Crystal record: Sc3PdGe3 (C2/m)

The starting structure is a calculated one from the Alexandria database (agm005926290).

How was it computed?
Our DFT code relaxed the cell in r2SCAN, with our DFT code's soft PAW datasets, plane waves to 500 eV, Gaussian smearing of 0.1 eV. That geometry also served for the hybrid HSE06 (our DFT code). A copy was also relaxed with PBEsol (our DFT code) and the machine-learned potential MACE-MPA-0.

Computing times, on virtual CPUs of a shared AMD EPYC server
Method | k-points | One run
r2SCAN (our DFT code) | 9×9×3 | 86 s on 2 CPUs
r2SCAN (VASP) | 9×9×3 | not given
PBEsol (our DFT code) | 9×9×3 | 2 min on 1 CPU
r2SCAN+rVV10 (our DFT code) | 9×9×3 | 51 s on 2 CPUs
HSE06 (our DFT code) | 9×9×3 | 77 s on 16 CPUs
HISS (our DFT code) | 9×9×3 | 74 s on 16 CPUs
MACE-MPA-0 | n/a | under 1 s on 1 CPU
One run is the wall time to compute the 14-atom cell from scratch, at fixed geometry with those k-points, plus any analysis of its bands, orbitals and charges, which differs between methods.

HSE06 tends to make a metal's bands too wide and its moments too large, so a GGA is often nearer to measurement. The density of states is a broadened average over interpolated bands, and can be 20% or more from the value at the Fermi level itself.

What does the calculation predict?
Property | r2SCAN | HSE06 | PBEsol | MACE-MPA-0
Formation energy (eV/atom) | −0.935 | n/a | −0.934 | −0.861
Volume per atom (Å³) | 18.44 | n/a | 18.00 | 18.77
Bulk modulus (GPa) | n/a | n/a | n/a | 94
Density of states within 0.4 eV of E_F (states/eV per atom) | 0.44 | 0.33 | 0.49 | n/a
Highest phonon at Γ (cm⁻¹) | n/a | n/a | 280 | 250

It has no band gap in r2SCAN, and the states at the Fermi level are mainly Sc d. It has none in HSE06 or HISS either.

What is known of its stability?
At 0 K, PBEsol finds no imaginary vibration at the zone centre.

Where are the atoms?
The crystal is monoclinic (C2/m). Its primitive cell in POSCAR format:
Sc3PdGe3
1.0
5.1004 -2.0441 -0.0088
5.1004 2.0441 -0.0088
-4.3697 0 12.3894
Sc Ge Pd
6 6 2
Direct
0.0242 0.0242 0.377
0.9758 0.9758 0.623
0.1002 0.1002 0.9225
0.8998 0.8998 0.0775
0.2344 0.2344 0.2251
0.7656 0.7656 0.7749
0.3733 0.3733 0.9246
0.6267 0.6267 0.0754
0.3758 0.3758 0.447
0.6242 0.6242 0.553
0.4791 0.4791 0.7692
0.5209 0.5209 0.2308
0.2638 0.2638 0.5997
0.7362 0.7362 0.4003